Relaxed structures: Co3Ni5

In Co3Ni5, one Ni atom in 20 (site 3 of 3) was replaced by Fe or Pt. All runs used one cell of 32 atoms, in which the atoms and the lattice relaxed.

Fe substituting for Ni (site 3 of 3) in Co3Ni5 (Cmmm), 1 in 20, spin-polarized, relaxed in r2SCAN:
{"group": "Fmm2", "cell": {"a": 6.94, "b": 13.769, "c": 14.285}, "sites": [["Co", "8b", 0.25, 0.25, 0.0005], ["Co", "8c", 0, 0.1218, 0.2496], ["Co", "8c", 0, 0.1243, 0.7503], ["Co", "8c", 0, 0.127, 0.9986], ["Co", "8c", 0, 0.1274, 0.5], ["Co", "8d", 0.2464, 0, 0.7518], ["Fe", "4a", 0, 0, 0.1236], ["Ni", "4a", 0, 0, 0.3749], ["Ni", "4a", 0, 0, 0.624], ["Ni", "4a", 0, 0, 0.8771], ["Ni", "8b", 0.25, 0.25, 0.2497], ["Ni", "8c", 0, 0.2471, 0.1262], ["Ni", "8c", 0, 0.2496, 0.3735], ["Ni", "8d", 0.2497, 0, 0.4996], ["Ni", "16e", 0.2458, 0.1257, 0.6249], ["Ni", "16e", 0.2498, 0.1253, 0.3753]]}

Fe substituting for Ni (site 3 of 3) in Co3Ni5 (Cmmm), 1 in 20, spin-polarized, relaxed in PBEsol:
{"group": "Fmm2", "cell": {"a": 6.909, "b": 13.792, "c": 14.001}, "sites": [["Co", "8b", 0.25, 0.25, 0.0003], ["Co", "8c", 0, 0.1233, 0.2495], ["Co", "8c", 0, 0.1244, 0.75], ["Co", "8c", 0, 0.1262, 0.9998], ["Co", "8c", 0, 0.1263, 0.4999], ["Co", "8d", 0.2481, 0, 0.751], ["Fe", "4a", 0, 0, 0.1244], ["Ni", "4a", 0, 0, 0.3741], ["Ni", "4a", 0, 0, 0.6251], ["Ni", "4a", 0, 0, 0.8755], ["Ni", "8b", 0.25, 0.25, 0.2499], ["Ni", "8c", 0, 0.2488, 0.1251], ["Ni", "8c", 0, 0.25, 0.3748], ["Ni", "8d", 0.2499, 0, 0.9999], ["Ni", "16e", 0.2485, 0.1254, 0.6249], ["Ni", "16e", 0.2497, 0.1251, 0.3751]]}

Pt substituting for Ni (site 3 of 3) in Co3Ni5 (Cmmm), 1 in 20, spin-polarized, relaxed in r2SCAN:
{"group": "Fmm2", "cell": {"a": 6.963, "b": 13.844, "c": 14.352}, "sites": [["Co", "8b", 0.25, 0.25, 0.0003], ["Co", "8c", 0, 0.1236, 0.7495], ["Co", "8c", 0, 0.1257, 0.2479], ["Co", "8c", 0, 0.1278, 0.0007], ["Co", "8c", 0, 0.1297, 0.5019], ["Co", "8d", 0.2436, 0, 0.7481], ["Ni", "4a", 0, 0, 0.1254], ["Ni", "4a", 0, 0, 0.6226], ["Ni", "4a", 0, 0, 0.876], ["Ni", "8b", 0.25, 0.25, 0.2495], ["Ni", "8c", 0, 0.2482, 0.3735], ["Ni", "8c", 0, 0.2499, 0.6264], ["Ni", "8d", 0.2433, 0, 0.0023], ["Ni", "16e", 0.2423, 0.1276, 0.8749], ["Ni", "16e", 0.2499, 0.1252, 0.125], ["Pt", "4a", 0, 0, 0.3766]]}

Pt substituting for Ni (site 3 of 3) in Co3Ni5 (Cmmm), 1 in 20, spin-polarized, relaxed in PBEsol:
{"group": "Fmm2", "cell": {"a": 6.928, "b": 13.867, "c": 14.086}, "sites": [["Co", "8b", 0.25, 0.25, 0.4998], ["Co", "8c", 0, 0.1242, 0.7504], ["Co", "8c", 0, 0.1266, 0.2523], ["Co", "8c", 0, 0.1267, 0.4995], ["Co", "8c", 0, 0.1283, 0.9979], ["Co", "8d", 0.2438, 0, 0.7521], ["Ni", "4a", 0, 0, 0.3737], ["Ni", "4a", 0, 0, 0.625], ["Ni", "4a", 0, 0, 0.8762], ["Ni", "8b", 0.25, 0.25, 0.2504], ["Ni", "8c", 0, 0.2489, 0.1251], ["Ni", "8c", 0, 0.25, 0.375], ["Ni", "8d", 0.244, 0, 0.4977], ["Ni", "16e", 0.2441, 0.1274, 0.625], ["Ni", "16e", 0.2498, 0.1252, 0.3749], ["Pt", "4a", 0, 0, 0.1247]]}
